Crystal record: CaLaAsSe (R3m)

The starting structure is a calculated one from the Alexandria database (agm005212923).

How was it computed?
Our DFT code relaxed the cell in HSE06, with our DFT code's soft PAW datasets, plane waves to 420 eV, Gaussian smearing of 0.02 eV. That geometry also served for r2SCAN+SOC (our DFT code). A copy was also relaxed with r2SCAN (our DFT code) and the machine-learned potential SevenNet-l3i5.

Computing times, on virtual CPUs of a shared Intel Xeon server
Method | k-points | One run
HSE06 (our DFT code) | 8×8×8 | 3.2 min on 6 CPUs
HSE06 (VASP) | 4×4×4 | not given
r2SCAN (our DFT code) | 8×8×8 | 98 s on 2 CPUs
r2SCAN+SOC (our DFT code) | 8×8×8 | 5.2 min on 1 CPU
HISS (our DFT code) | 5×5×5 | 1.7 min on 2 CPUs
SevenNet-l3i5 | n/a | under 1 s on 1 CPU
One run is the wall time to compute the 4-atom cell from scratch, at fixed geometry with those k-points, plus any analysis of its bands, orbitals and charges, which differs between methods. Semilocal runs correct the energies, forces and stresses of HSE06 (VASP) for a coarse k-mesh, and a single run's time leaves them out.

What does the calculation predict?
Property | Method and value
Band gap (eV) | HSE06 gives 1.33, r2SCAN gives 1.11, r2SCAN+SOC gives 1.02
Formation energy (eV/atom) | HSE06 gives −1.948, r2SCAN gives −2.022, SevenNet-l3i5 gives −1.771
Volume per atom (Å³) | HSE06 gives 28.32, r2SCAN gives 28.39, SevenNet-l3i5 gives 28.43
Bulk modulus (GPa) | SevenNet-l3i5 gives 50
Harmonic-mean electron mass (m_e) | r2SCAN gives 0.360, r2SCAN+SOC gives 0.359
Harmonic-mean hole mass (m_e) | r2SCAN gives 0.68, r2SCAN+SOC gives 0.65
Shear modulus (GPa) | SevenNet-l3i5 gives 26
Debye temperature from elasticity (K) | SevenNet-l3i5 gives 251

In HSE06 the gap is indirect; the valence edge is mainly As p and Se p; the conduction edge is mainly La d and Ca d. PBEsol in our DFT code disagrees on the band gap, giving 0.63 eV.

What is known of its stability?
At 0 K, PBEsol in our DFT code finds no imaginary vibration at the zone centre.

Where are the atoms?
Trigonal, R3m (No. 160, hexagonal axes), with a = 4.329 Å, c = 20.939 Å
Ca 3a (0, 0, 0.9999)
As 3a (0, 0, 0.2521)
Se 3a (0, 0, 0.7514)
La 3a (0, 0, 0.5077)

Ca has 3 As at 3.02 and 3 Se at 3.07 Å; La has 3 As at 2.98 and 3 Se at 3.13 Å.